Orthorhombic Pd5In2 from first principles

Pd5In2 was built from Ag5In2 (C2/c) by replacing Ag by Pd.

r2SCAN: meta-GGA DFT (our DFT code), gave the structure
HSE06: hybrid DFT (our DFT code), at the r2SCAN geometry
PBEsol: plane-wave DFT (our DFT code), relaxed for itself
PET-OMat-S: machine-learned potential, relaxed for itself

Computing times, on virtual CPUs of a shared AMD EPYC server
Method | k-points | One run
r2SCAN (our DFT code) | 5×5×5 | 74 s on 1 CPU
r2SCAN (VASP) | 5×5×5 | not given
PBEsol (our DFT code) | 5×5×5 | 65 s on 1 CPU
r2SCAN+rVV10 (our DFT code) | 5×5×5 | 58 s on 1 CPU
r2SCAN-L (VASP) | 5×5×5 | not given
HSE06 (our DFT code) | 5×5×5 | 63 s on 8 CPUs
PET-OMat-S | n/a | under 1 s on 1 CPU
One run is the wall time to compute the 14-atom cell from scratch, at fixed geometry with those k-points, plus any analysis of its bands, orbitals and charges, which differs between methods.

HSE06 tends to make a metal's bands too wide and its moments too large, so a GGA is often nearer to measurement. The density of states is a broadened average over interpolated bands, and can be 20% or more from the value at the Fermi level itself.

The crystal is orthorhombic (Cccm). Its primitive cell in extended XYZ format, in Å:
14
Lattice="6.2596 -3.2745 0.1054 6.2596 3.2745 0.1054 -0.0962 0 5.7134" pbc="T T T"
Pd -0.072 0 4.285
Pd -0.024 0 1.428
Pd 7.631 -1.375 2.986
Pd 4.792 1.375 2.938
Pd 4.84 -1.375 0.082
Pd 7.679 1.375 0.129
Pd 2.871 0 1.477
Pd 9.552 0 4.447
Pd 9.6 0 1.59
Pd 2.823 0 4.334
In 7.629 -1.343 0.129
In 4.89 1.343 0.082
In 4.842 -1.343 2.939
In 7.581 1.343 2.985

Property | r2SCAN | HSE06 | PBEsol | PET-OMat-S
Formation energy (eV/atom) | −0.486 | n/a | −0.442 | −0.437
Volume per atom (Å³) | 16.73 | n/a | 16.38 | 17.25
Density of states within 0.4 eV of E_F (states/eV per atom) | 0.34 | 0.23 | 0.39 | n/a
Highest phonon at Γ (cm⁻¹) | n/a | n/a | 219 | 201

It has no band gap in r2SCAN. It has none in HSE06 either.

At 0 K, PBEsol finds a vibration that is very soft or unstable.